Relaxed structures from a DFT study of Cl on C's site in SiC (F-43m)

They can include metastable forms and reference structures, such as a clean host or a free molecule. Learned potentials proposed many of the starting structures, and made any amorphous part.

A periodic cell (C35ClSi36, charge +3), relaxed in DD-RSH-CAM:
72
Lattice="0 -4.3567 8.7134 8.7134 0 4.3567 -4.3567 8.7134 0" pbc="T T T"
Cl 1.089 1.091 1.09
C -1.109 3.29 1.084
Si -2.218 4.39 2.189
Si 0.03 6.5 2.184
Si 2.402 -0.22 2.401
Si -0.223 2.403 2.399
C 1.084 -1.105 3.288
C -1.107 1.09 3.29
C 3.288 1.096 3.285
C 1.092 3.286 3.285
C -1.091 5.444 3.273
C 3.264 5.435 3.261
C 1.092 7.62 3.265
Si 2.154 6.498 4.345
Si 0.004 0.008 4.38
Si 4.393 -0.004 4.386
Si 2.176 2.181 4.378
Si 6.515 2.179 4.36
Si 4.351 4.348 4.353
Si -0.011 4.382 4.396
Si -2.172 6.508 4.393
C 3.273 -1.086 5.448
C 1.081 1.104 5.443
C 3.265 3.267 5.443
C 5.431 5.45 5.438
C 3.249 7.609 5.449
C 5.452 1.099 5.455
C -1.096 3.271 5.457
C -3.275 5.438 5.452
C 1.096 5.439 5.453
Si 0.002 -2.179 6.515
Si 2.189 0.041 6.505
Si 6.524 0.013 6.532
Si -0.004 2.186 6.546
Si 4.355 2.19 6.536
Si -2.188 4.362 6.524
Si 2.186 4.351 6.543
Si 0.039 6.549 6.511
Si 4.356 6.518 6.533
C 1.084 -1.068 7.604
C 5.457 -1.081 7.621
C -1.091 1.09 7.628
C 3.272 1.094 7.62
C -3.266 3.246 7.607
C 1.086 3.27 7.625
C 5.441 3.273 7.628
C -1.071 5.445 7.605
C 3.269 5.45 7.622
Si 2.399 -1.955 8.491
Si 6.546 -2.173 8.707
Si 0.003 0.022 8.715
Si 4.391 0.033 8.698
Si -2.185 2.157 8.718
Si 2.179 2.182 8.703
Si 6.502 2.196 8.748
Si 0.021 4.361 8.711
Si 4.347 4.358 8.712
C 5.443 -3.259 9.788
C 3.289 -1.072 9.803
C 7.628 -1.087 9.803
C 1.099 1.083 9.794
C 5.453 1.081 9.81
C -1.071 3.248 9.797
C 3.263 3.264 9.797
Si 4.381 -2.18 10.885
Si 2.175 0.013 10.882
Si 6.542 -0.006 10.899
Si 4.341 2.146 10.859
Si 2.149 4.348 10.852
C 7.603 -3.262 11.961
C 5.446 -1.092 11.98
Si 4.134 4.138 12.847

A periodic cell (C35ClSi36, charge +2, net moment 1 μB), relaxed in DD-RSH-CAM:
72
Lattice="0 -4.3567 8.7134 8.7134 0 4.3567 -4.3567 8.7134 0" pbc="T T T"
Cl 1.095 1.085 1.092
C -1.11 3.289 1.081
Si -2.21 4.382 2.192
Si 0.028 6.504 2.189
Si 2.43 -0.25 2.431
Si -0.228 2.416 2.411
C 1.08 -1.112 3.294
C -1.104 1.088 3.293
C 3.296 1.099 3.29
C 1.101 3.288 3.289
C -1.089 5.44 3.275
C 3.267 5.432 3.264
C 1.096 7.616 3.268
Si 2.161 6.501 4.346
Si 0.004 0.004 4.376
Si 4.391 -0.009 4.383
Si 2.183 2.185 4.372
Si 6.52 2.18 4.358
Si 4.353 4.345 4.353
Si -0.01 4.373 4.391
Si -2.168 6.51 4.39
C 1.087 1.103 5.441
C 3.269 3.267 5.448
C 5.434 5.451 5.442
C 3.275 -1.09 5.452
C 5.457 1.094 5.458
C -1.093 3.269 5.461
C -3.271 5.434 5.456
C 1.096 5.438 5.453
C 3.248 7.605 5.457
Si 0.002 -2.18 6.521
Si 2.192 0.034 6.51
Si 6.532 0.008 6.54
Si -0.002 2.185 6.547
Si 4.358 2.189 6.539
Si 2.186 4.349 6.545
Si -2.185 4.354 6.533
Si 0.037 6.548 6.519
Si 4.355 6.522 6.539
C 1.082 -1.069 7.6
C 5.461 -1.085 7.623
C -1.088 1.086 7.628
C 3.274 1.094 7.621
C -3.263 3.239 7.608
C 1.088 3.266 7.626
C 5.441 3.27 7.63
C -1.07 5.438 7.604
C 3.27 5.446 7.625
Si 2.409 -1.946 8.479
Si 6.547 -2.174 8.708
Si 0.003 0.015 8.713
Si 4.39 0.027 8.697
Si -2.18 2.159 8.715
Si 2.181 2.18 8.704
Si 6.509 2.197 8.745
Si 0.015 4.355 8.709
Si 4.349 4.353 8.712
C 5.442 -3.263 9.789
C 3.295 -1.073 9.804
C 7.63 -1.09 9.804
C 1.1 1.078 9.798
C 5.454 1.081 9.81
C -1.066 3.241 9.792
C 3.264 3.26 9.797
Si 4.379 -2.178 10.889
Si 2.182 0.005 10.887
Si 6.545 -0.008 10.9
Si 4.342 2.147 10.865
Si 2.153 4.344 10.859
C 7.601 -3.261 11.959
C 5.449 -1.093 11.98
Si 4.122 4.122 12.836

A periodic cell (C35ClSi36, charge +1), relaxed in DD-RSH-CAM:
72
Lattice="0 -4.3567 8.7134 8.7134 0 4.3567 -4.3567 8.7134 0" pbc="T T T"
Cl 1.086 1.08 1.084
C -1.121 3.287 1.068
Si -2.213 4.373 2.187
Si 0.015 6.506 2.186
Si -0.249 2.432 2.418
Si 2.447 -0.28 2.45
C 1.065 -1.119 3.291
C -1.113 1.085 3.286
C 3.293 1.101 3.286
C 1.1 3.288 3.283
C -1.097 5.434 3.266
C 3.259 5.428 3.256
C 1.09 7.611 3.261
Si 6.514 2.18 4.347
Si 4.344 4.342 4.344
Si 2.157 6.504 4.337
Si -0.006 0 4.362
Si 4.377 -0.018 4.369
Si 2.18 2.188 4.358
Si -0.019 4.365 4.377
Si -2.173 6.514 4.376
C 3.267 -1.094 5.448
C 1.081 1.101 5.43
C 3.263 3.265 5.441
C 1.087 5.437 5.444
C 5.427 5.451 5.436
C 5.45 1.09 5.451
C -1.099 3.264 5.454
C -3.276 5.43 5.451
C 3.238 7.6 5.455
Si -0.009 -2.179 6.516
Si 2.185 0.026 6.508
Si 6.528 0.003 6.538
Si -0.011 2.183 6.54
Si 4.35 2.188 6.534
Si -2.188 4.346 6.531
Si 2.179 4.346 6.538
Si 0.025 6.547 6.518
Si 4.344 6.524 6.537
C 1.068 -1.069 7.589
C 5.453 -1.088 7.616
C -1.097 1.083 7.619
C 3.265 1.093 7.614
C -3.27 3.234 7.598
C 1.082 3.261 7.617
C 5.431 3.267 7.622
C -1.077 5.431 7.596
C 3.26 5.442 7.619
Si 2.41 -1.937 8.458
Si 6.537 -2.174 8.699
Si -0.009 0.008 8.702
Si 4.378 0.02 8.687
Si -2.186 2.163 8.704
Si 2.173 2.179 8.696
Si 6.505 2.198 8.733
Si 0.001 4.347 8.697
Si 4.34 4.35 8.703
C 5.432 -3.269 9.781
C 3.29 -1.075 9.796
C 7.62 -1.092 9.795
C 1.092 1.073 9.792
C 5.444 1.081 9.801
C -1.071 3.234 9.78
C 3.256 3.258 9.788
Si 4.367 -2.178 10.885
Si 2.18 -0.003 10.882
Si 6.536 -0.012 10.894
Si 4.333 2.149 10.862
Si 2.147 4.338 10.857
C 7.59 -3.261 11.949
C 5.441 -1.096 11.974
Si 4.099 4.105 12.816
